Monoclinic Sr4MnFeO6 from first principles

The starting structure is that of Ba2MnO3 (Cc), with the Mn on one of its sites replaced by Fe, and Ba replaced by Sr.

Method
VASP relaxed the atoms and the lattice in PBE+U, with PBE PAW potentials (O, Mn_pv, Fe_pv, Sr_sv), a 520 eV cutoff, Gaussian smearing of 0.05 eV, U = 3.9 eV on Mn d, U = 5.3 eV on Fe d and 5×5×2 k-points along the computed cell's own vectors. r2SCAN was run once at that geometry, with no U, from the same starting spins. The spins are collinear and spin–orbit coupling is left out, so no moment has an orbital part. An atom's moment is the part within a sphere round it, so the atoms' moments needn't add up to the cell's. In a test, such moments on V to Ni lay typically 0.2 to 0.4 μB from measured ordered moments. In a test, a search of spin orders like the one below ended with antiparallel spins for three in four known antiferromagnets, and with parallel ones for seven in eight ferromagnets.

Computing times, on virtual CPUs of a shared Intel Xeon server
Method | k-points | Work | Runs | Total CPU time
PBE+U (VASP) | 5×5×2 | 1 cell of 24 atoms, relaxed | 10 | 12 h
r2SCAN (VASP) | 5×5×2 | 1 cell of 24 atoms, fixed geometry | 1 | 2.1 h
A total includes any relaxation, mostly from another method's geometry, and further runs for band edges, spin states, other properties or references, whose cells and meshes can differ.

The PBE+U formation energy is against the pure elements, each relaxed by the same method but with no U on Mn or Fe. It includes the fitted corrections of Wang et al. (2021) that the Materials Project uses: −0.687 eV for each O, −1.668 eV for each Mn and −2.256 eV for each Fe. In a test on known compounds, such values lay typically 0.05 eV per atom from measured enthalpies, and over 0.18 in one case of ten. It doesn't show whether the crystal is stable against other compounds.

Results
Net spin moment of the 24-atom cell: PBE+U gives 2.00 μB, r2SCAN gives 2.00 μB
Formation energy: PBE+U gives −2.594 eV/atom
Volume: PBE+U gives 15.93 Å³ per atom

In PBE+U the state given has antiparallel spins that don't cancel, and a gap at the computed k-points. Its spins started with sizes of 5 μB on Mn and 5 μB on Fe. The crystal was first relaxed from a start with parallel spins, and two other patterns of signs were then tried at that geometry. The lower lay 46 meV per atom of Fe or Mn below the first state, so it was relaxed in its turn and is the one given. The first had parallel spins, with a net moment of 18.00 μB for this cell. An order that wasn't tried may lie lower. The relaxation kept the symmetry of the atoms and their starting spins. Any distortions of under 0.02 Å were then averaged out.

Structure
The crystal is monoclinic, Cc (No. 9), with a = 5.599 Å, b = 11.191 Å, c = 12.252 Å, β = 94.9°. These and the sites are of the conventional cell, and the computed one has 24 atoms.

Element | Site | Position | Spin moment in PBE+U (μB) | Spin moment in r2SCAN (μB)
O | 4a | 0.4646, 0.1006, 0.1278 | −0.04 | −0.09
O | 4a | 0.4111, 0.3168, 0.4717 | 0.02 | 0.04
O | 4a | 0.2380, 0.6175, 0.3450 | 0.00 | −0.02
O | 4a | 0.0128, 0.0974, 0.5693 | 0.04 | 0.07
O | 4a | 1/4, 0.0210, 0.8545 | 0.01 | 0.01
O | 4a | 0.0590, 0.3208, 0.2230 | −0.03 | −0.07
Mn | 4a | 0.4454, 0.4923, 0.4312 | 4.41 | 4.23
Fe | 4a | 0.0280, 0.4940, 0.2611 | −3.61 | −3.40
Sr | 4a | 0.0121, 0.2068, 0.7449 | 0.01 | 0.01
Sr | 4a | 0.4644, 0.2087, 0.9509 | 0.00 | 0.00
Sr | 4a | 0.4661, 0.1046, 0.5238 | 0.01 | 0.01
Sr | 4a | 0.0132, 0.1075, 0.1706 | 0.00 | 0.00